Relaxed structures: ZrSn2S4Se2

A uniaxial stress strained ZrSn2S4Se2 along [11-20]. Positive strain is tensile. The atoms and the rest of the lattice relaxed, so that the only stress is the imposed one.

ZrSn2S4Se2 (P3m1), relaxed in r2SCAN+D3(BJ) (our DFT code):
{"group": "P3m1", "cell": {"a": 3.71, "c": 18.015}, "sites": [["S", "1b", "1/3", "2/3", 0.4218], ["S", "1b", "1/3", "2/3", 0.7474], ["S", "1c", "2/3", "1/3", 0.5871], ["S", "1c", "2/3", "1/3", 0.9127], ["Se", "1b", "1/3", "2/3", 0.0804], ["Se", "1c", "2/3", "1/3", 0.2522], ["Sn", "1a", 0, 0, 0.3412], ["Sn", "1a", 0, 0, 0.6672], ["Zr", "1a", 0, 0, 0.9901]]}

ZrSn2S4Se2 (P3m1), relaxed in rVV10 (our DFT code):
{"group": "P3m1", "cell": {"a": 3.779, "c": 17.8}, "sites": [["S", "1b", "1/3", "2/3", 0.4262], ["S", "1b", "1/3", "2/3", 0.7491], ["S", "1c", "2/3", "1/3", 0.5832], ["S", "1c", "2/3", "1/3", 0.9114], ["Se", "1b", "1/3", "2/3", 0.082], ["Se", "1c", "2/3", "1/3", 0.2501], ["Sn", "1a", 0, 0, 0.3427], ["Sn", "1a", 0, 0, 0.666], ["Zr", "1a", 0, 0, 0.9893]]}

ZrSn2S4Se2 (P3m1), relaxed in HSE06+D3(BJ) (our DFT code):
{"group": "P3m1", "cell": {"a": 3.667, "c": 17.348}, "sites": [["S", "1b", "1/3", "2/3", 0.424], ["S", "1b", "1/3", "2/3", 0.7499], ["S", "1c", "2/3", "1/3", 0.5846], ["S", "1c", "2/3", "1/3", 0.91], ["Se", "1b", "1/3", "2/3", 0.0843], ["Se", "1c", "2/3", "1/3", 0.2488], ["Sn", "1a", 0, 0, 0.3408], ["Sn", "1a", 0, 0, 0.6672], ["Zr", "1a", 0, 0, 0.9905]]}

ZrSn2S4Se2 (P3m1), relaxed in optB88-vdW (SIESTA):
{"group": "P3m1", "cell": {"a": 3.782, "c": 17.809}, "sites": [["S", "1b", "1/3", "2/3", 0.4281], ["S", "1b", "1/3", "2/3", 0.7494], ["S", "1c", "2/3", "1/3", 0.5816], ["S", "1c", "2/3", "1/3", 0.9114], ["Se", "1b", "1/3", "2/3", 0.0805], ["Se", "1c", "2/3", "1/3", 0.2509], ["Sn", "1a", 0, 0, 0.3437], ["Sn", "1a", 0, 0, 0.6654], ["Zr", "1a", 0, 0, 0.989]]}

ZrSn2S4Se2 (P3m1), -3% uniaxial strain along [11-20], relaxed in r2SCAN+D3(BJ) (our DFT code):
{"group": "Cm", "cell": {"a": 6.469, "b": 3.599, "c": 18.148, "beta": 90.35}, "sites": [["S", "2a", 0.1649, 0.5, 0.252], ["S", "2a", 0.1678, 0.5, 0.5784], ["S", "2a", 0.3307, 0, 0.0878], ["S", "2a", 0.3339, 0, 0.4128], ["Se", "2a", 0.1669, 0.5, 0.9192], ["Se", "2a", 0.3347, 0, 0.7484], ["Sn", "2a", 0.0019, 0, 0.6592], ["Sn", "2a", 0.4995, 0.5, 0.3325], ["Zr", "2a", 0.4997, 0.5, 0.0098]]}

ZrSn2S4Se2 (P3m1), -3% uniaxial strain along [11-20], relaxed in rVV10 (our DFT code):
{"group": "Cm", "cell": {"a": 6.589, "b": 3.666, "c": 17.969, "beta": 90.32}, "sites": [["S", "2a", 0.165, 0.5, 0.2503], ["S", "2a", 0.1675, 0.5, 0.5743], ["S", "2a", 0.3309, 0, 0.0891], ["S", "2a", 0.3341, 0, 0.4163], ["Se", "2a", 0.1667, 0.5, 0.9178], ["Se", "2a", 0.3342, 0, 0.7503], ["Sn", "2a", 0.0016, 0, 0.6578], ["Sn", "2a", 0.4997, 0.5, 0.3334], ["Zr", "2a", 0.0004, 0, 0.0106]]}

ZrSn2S4Se2 (P3m1), -3% uniaxial strain along [11-20], relaxed in HSE06+D3(BJ) (our DFT code):
{"group": "Cm", "cell": {"a": 6.393, "b": 3.557, "c": 17.471, "beta": 90.46}, "sites": [["S", "2a", 0.1652, 0.5, 0.2494], ["S", "2a", 0.1672, 0.5, 0.5761], ["S", "2a", 0.3315, 0, 0.0906], ["S", "2a", 0.3342, 0, 0.4154], ["Se", "2a", 0.1667, 0.5, 0.9153], ["Se", "2a", 0.3341, 0, 0.7518], ["Sn", "2a", 0.0011, 0, 0.6595], ["Sn", "2a", 0.4998, 0.5, 0.3324], ["Zr", "2a", 0.0002, 0, 0.0094]]}

ZrSn2S4Se2 (P3m1), -3% uniaxial strain along [11-20], relaxed in optB88-vdW (SIESTA):
{"group": "Cm", "cell": {"a": 6.591, "b": 3.669, "c": 17.977, "beta": 90.49}, "sites": [["S", "2a", 0.1652, 0.5, 0.25], ["S", "2a", 0.1676, 0.5, 0.5725], ["S", "2a", 0.3314, 0, 0.0891], ["S", "2a", 0.334, 0, 0.4178], ["Se", "2a", 0.166, 0.5, 0.9192], ["Se", "2a", 0.3345, 0, 0.7496], ["Sn", "2a", 0.0017, 0, 0.6568], ["Sn", "2a", 0.4997, 0.5, 0.334], ["Zr", "2a", 0.4999, 0.5, 0.0109]]}

ZrSn2S4Se2 (P3m1), -1.5% uniaxial strain along [11-20], relaxed in r2SCAN+D3(BJ) (our DFT code):
{"group": "Cm", "cell": {"a": 6.449, "b": 3.655, "c": 18.082, "beta": 90.16}, "sites": [["S", "2a", 0.166, 0.5, 0.2523], ["S", "2a", 0.1668, 0.5, 0.5783], ["S", "2a", 0.3322, 0, 0.0875], ["S", "2a", 0.3339, 0, 0.4128], ["Se", "2a", 0.1669, 0.5, 0.9194], ["Se", "2a", 0.3336, 0, 0.7481], ["Sn", "2a", 0.0005, 0, 0.659], ["Sn", "2a", 0.5, 0.5, 0.3326], ["Zr", "2a", 0.0001, 0, 0.0099]]}

ZrSn2S4Se2 (P3m1), -1.5% uniaxial strain along [11-20], relaxed in rVV10 (our DFT code):
{"group": "Cm", "cell": {"a": 6.568, "b": 3.723, "c": 17.887, "beta": 90.14}, "sites": [["S", "2a", 0.1658, 0.5, 0.2506], ["S", "2a", 0.1672, 0.5, 0.5741], ["S", "2a", 0.332, 0, 0.0889], ["S", "2a", 0.3337, 0, 0.4165], ["Se", "2a", 0.1667, 0.5, 0.9179], ["Se", "2a", 0.3339, 0, 0.7501], ["Sn", "2a", 0.0009, 0, 0.6576], ["Sn", "2a", 0.4998, 0.5, 0.3337], ["Zr", "2a", 0.0001, 0, 0.0107]]}

ZrSn2S4Se2 (P3m1), -1.5% uniaxial strain along [11-20], relaxed in HSE06+D3(BJ) (our DFT code):
{"group": "Cm", "cell": {"a": 6.373, "b": 3.612, "c": 17.415, "beta": 90.19}, "sites": [["S", "2a", 0.1657, 0.5, 0.2498], ["S", "2a", 0.1673, 0.5, 0.5761], ["S", "2a", 0.3322, 0, 0.0903], ["S", "2a", 0.3334, 0, 0.4154], ["Se", "2a", 0.1667, 0.5, 0.9155], ["Se", "2a", 0.3341, 0, 0.7514], ["Sn", "2a", 0.0009, 0, 0.6594], ["Sn", "2a", 0.4996, 0.5, 0.3327], ["Zr", "2a", 0.0002, 0, 0.0094]]}

ZrSn2S4Se2 (P3m1), -1.5% uniaxial strain along [11-20], relaxed in optB88-vdW (SIESTA):
{"group": "Cm", "cell": {"a": 6.571, "b": 3.725, "c": 17.892, "beta": 90.24}, "sites": [["S", "2a", 0.1653, 0.5, 0.2503], ["S", "2a", 0.1675, 0.5, 0.5723], ["S", "2a", 0.3325, 0, 0.0888], ["S", "2a", 0.3332, 0, 0.4182], ["Se", "2a", 0.1664, 0.5, 0.9192], ["Se", "2a", 0.3344, 0, 0.7494], ["Sn", "2a", 0.0013, 0, 0.6566], ["Sn", "2a", 0.4992, 0.5, 0.3343], ["Zr", "2a", 0.0001, 0, 0.0109]]}

ZrSn2S4Se2 (P3m1), +1.5% uniaxial strain along [11-20], relaxed in r2SCAN+D3(BJ) (our DFT code):
{"group": "Cm", "cell": {"a": 6.404, "b": 3.766, "c": 17.941, "beta": 90.15}, "sites": [["S", "2a", 0.1652, 0.5, 0.087], ["S", "2a", 0.1666, 0.5, 0.413], ["S", "2a", 0.3318, 0, 0.2529], ["S", "2a", 0.3343, 0, 0.5781], ["Se", "2a", 0.1681, 0.5, 0.7476], ["Se", "2a", 0.3335, 0, 0.9198], ["Sn", "2a", 0.0015, 0, 0.6587], ["Sn", "2a", 0.4992, 0.5, 0.333], ["Zr", "2a", 0.4998, 0.5, 0.0099]]}

ZrSn2S4Se2 (P3m1), +1.5% uniaxial strain along [11-20], relaxed in rVV10 (our DFT code):
{"group": "Cm", "cell": {"a": 6.523, "b": 3.836, "c": 17.712, "beta": 90.11}, "sites": [["S", "2a", 0.165, 0.5, 0.0884], ["S", "2a", 0.1666, 0.5, 0.4172], ["S", "2a", 0.3319, 0, 0.2512], ["S", "2a", 0.3344, 0, 0.5734], ["Se", "2a", 0.1679, 0.5, 0.7496], ["Se", "2a", 0.3333, 0, 0.9181], ["Sn", "2a", 0.0016, 0, 0.657], ["Sn", "2a", 0.4993, 0.5, 0.3343], ["Zr", "2a", 0.5, 0.5, 0.0108]]}

ZrSn2S4Se2 (P3m1), +1.5% uniaxial strain along [11-20], relaxed in HSE06+D3(BJ) (our DFT code):
{"group": "Cm", "cell": {"a": 6.33, "b": 3.722, "c": 17.28, "beta": 90.18}, "sites": [["S", "2a", 0.1657, 0.5, 0.0897], ["S", "2a", 0.167, 0.5, 0.4155], ["S", "2a", 0.3323, 0, 0.2505], ["S", "2a", 0.3335, 0, 0.576], ["Se", "2a", 0.1672, 0.5, 0.7509], ["Se", "2a", 0.3338, 0, 0.9159], ["Sn", "2a", 0.0006, 0, 0.659], ["Sn", "2a", 0.4997, 0.5, 0.333], ["Zr", "2a", 0.0001, 0, 0.0095]]}

ZrSn2S4Se2 (P3m1), +1.5% uniaxial strain along [11-20], relaxed in optB88-vdW (SIESTA):
{"group": "Cm", "cell": {"a": 6.53, "b": 3.839, "c": 17.715, "beta": 90.2}, "sites": [["S", "2a", 0.1659, 0.5, 0.0885], ["S", "2a", 0.1669, 0.5, 0.4187], ["S", "2a", 0.3325, 0, 0.2509], ["S", "2a", 0.3335, 0, 0.5714], ["Se", "2a", 0.1672, 0.5, 0.7488], ["Se", "2a", 0.3334, 0, 0.9196], ["Sn", "2a", 0.0006, 0, 0.6559], ["Sn", "2a", 0.4998, 0.5, 0.3349], ["Zr", "2a", 0.0003, 0, 0.0111]]}

ZrSn2S4Se2 (P3m1), +3% uniaxial strain along [11-20], relaxed in r2SCAN+D3(BJ) (our DFT code):
{"group": "Cm", "cell": {"a": 6.381, "b": 3.822, "c": 17.866, "beta": 90.27}, "sites": [["S", "2a", 0.164, 0.5, 0.0868], ["S", "2a", 0.1665, 0.5, 0.4131], ["S", "2a", 0.3304, 0, 0.2532], ["S", "2a", 0.3348, 0, 0.5779], ["Se", "2a", 0.1691, 0.5, 0.7474], ["Se", "2a", 0.334, 0, 0.9199], ["Sn", "2a", 0.0026, 0, 0.6585], ["Sn", "2a", 0.4985, 0.5, 0.3332], ["Zr", "2a", 0, 0, 0.01]]}

ZrSn2S4Se2 (P3m1), +3% uniaxial strain along [11-20], relaxed in rVV10 (our DFT code):
{"group": "Cm", "cell": {"a": 6.501, "b": 3.893, "c": 17.619, "beta": 90.18}, "sites": [["S", "2a", 0.1636, 0.5, 0.0882], ["S", "2a", 0.1663, 0.5, 0.4176], ["S", "2a", 0.3304, 0, 0.2515], ["S", "2a", 0.3352, 0, 0.573], ["Se", "2a", 0.1689, 0.5, 0.7494], ["Se", "2a", 0.3338, 0, 0.9181], ["Sn", "2a", 0.0029, 0, 0.6567], ["Sn", "2a", 0.4985, 0.5, 0.3347], ["Zr", "2a", 0.0005, 0, 0.0108]]}

ZrSn2S4Se2 (P3m1), +3% uniaxial strain along [11-20], relaxed in HSE06+D3(BJ) (our DFT code):
{"group": "Cm", "cell": {"a": 6.307, "b": 3.777, "c": 17.206, "beta": 90.34}, "sites": [["S", "2a", 0.1647, 0.5, 0.0895], ["S", "2a", 0.1669, 0.5, 0.4156], ["S", "2a", 0.3308, 0, 0.2507], ["S", "2a", 0.334, 0, 0.5758], ["Se", "2a", 0.1682, 0.5, 0.7506], ["Se", "2a", 0.3343, 0, 0.9161], ["Sn", "2a", 0.0016, 0, 0.6588], ["Sn", "2a", 0.499, 0.5, 0.3332], ["Zr", "2a", 0.0005, 0, 0.0096]]}

ZrSn2S4Se2 (P3m1), +3% uniaxial strain along [11-20], relaxed in optB88-vdW (SIESTA):
{"group": "Cm", "cell": {"a": 6.509, "b": 3.896, "c": 17.617, "beta": 90.37}, "sites": [["S", "2a", 0.1648, 0.5, 0.0884], ["S", "2a", 0.1665, 0.5, 0.4192], ["S", "2a", 0.3309, 0, 0.2512], ["S", "2a", 0.3346, 0, 0.5709], ["Se", "2a", 0.1684, 0.5, 0.7485], ["Se", "2a", 0.3335, 0, 0.9197], ["Sn", "2a", 0.0021, 0, 0.6555], ["Sn", "2a", 0.4988, 0.5, 0.3353], ["Zr", "2a", 0.0005, 0, 0.0113]]}

ZrSn2S4Se2 (P3m1), +3% uniaxial strain along [11-20], other dimensions held, relaxed in r2SCAN+D3(BJ) (our DFT code):
{"group": "Cm", "cell": {"a": 6.427, "b": 3.822, "c": 18.014, "beta": 90.0}, "sites": [["S", "2a", 0.1635, 0.5, 0.9142], ["S", "2a", 0.1663, 0.5, 0.5878], ["S", "2a", 0.3318, 0, 0.7461], ["S", "2a", 0.3351, 0, 0.4211], ["Se", "2a", 0.168, 0.5, 0.2533], ["Se", "2a", 0.3344, 0, 0.0792], ["Sn", "2a", 0.0022, 0, 0.3414], ["Sn", "2a", 0.4991, 0.5, 0.6668], ["Zr", "2a", 0.4996, 0.5, 0.9901]]}

ZrSn2S4Se2 (P3m1), +3% uniaxial strain along [11-20], other dimensions held, relaxed in rVV10 (our DFT code):
{"group": "Cm", "cell": {"a": 6.546, "b": 3.893, "c": 17.801, "beta": 90.0}, "sites": [["S", "2a", 0.1636, 0.5, 0.913], ["S", "2a", 0.1662, 0.5, 0.5834], ["S", "2a", 0.3314, 0, 0.7475], ["S", "2a", 0.3352, 0, 0.4259], ["Se", "2a", 0.1681, 0.5, 0.2515], ["Se", "2a", 0.3341, 0, 0.081], ["Sn", "2a", 0.0024, 0, 0.3431], ["Sn", "2a", 0.4989, 0.5, 0.6653], ["Zr", "2a", 0.0002, 0, 0.9893]]}

ZrSn2S4Se2 (P3m1), +3% uniaxial strain along [11-20], other dimensions held, relaxed in HSE06+D3(BJ) (our DFT code):
{"group": "Cm", "cell": {"a": 6.352, "b": 3.777, "c": 17.349, "beta": 90.0}, "sites": [["S", "2a", 0.1644, 0.5, 0.9115], ["S", "2a", 0.1658, 0.5, 0.5854], ["S", "2a", 0.3317, 0, 0.7486], ["S", "2a", 0.3347, 0, 0.4231], ["Se", "2a", 0.1673, 0.5, 0.25], ["Se", "2a", 0.3355, 0, 0.0831], ["Sn", "2a", 0.0015, 0, 0.341], ["Sn", "2a", 0.4988, 0.5, 0.6669], ["Zr", "2a", 0.0001, 0, 0.9905]]}

ZrSn2S4Se2 (P3m1), +3% uniaxial strain along [11-20], other dimensions held, relaxed in optB88-vdW (SIESTA):
{"group": "Cm", "cell": {"a": 6.551, "b": 3.896, "c": 17.809, "beta": 90.0}, "sites": [["S", "2a", 0.1649, 0.5, 0.9127], ["S", "2a", 0.1653, 0.5, 0.582], ["S", "2a", 0.3317, 0, 0.7481], ["S", "2a", 0.3346, 0, 0.4279], ["Se", "2a", 0.1668, 0.5, 0.2523], ["Se", "2a", 0.3354, 0, 0.0791], ["Sn", "2a", 0.0014, 0, 0.3443], ["Sn", "2a", 0.4986, 0.5, 0.6649], ["Zr", "2a", 0.0014, 0, 0.9888]]}
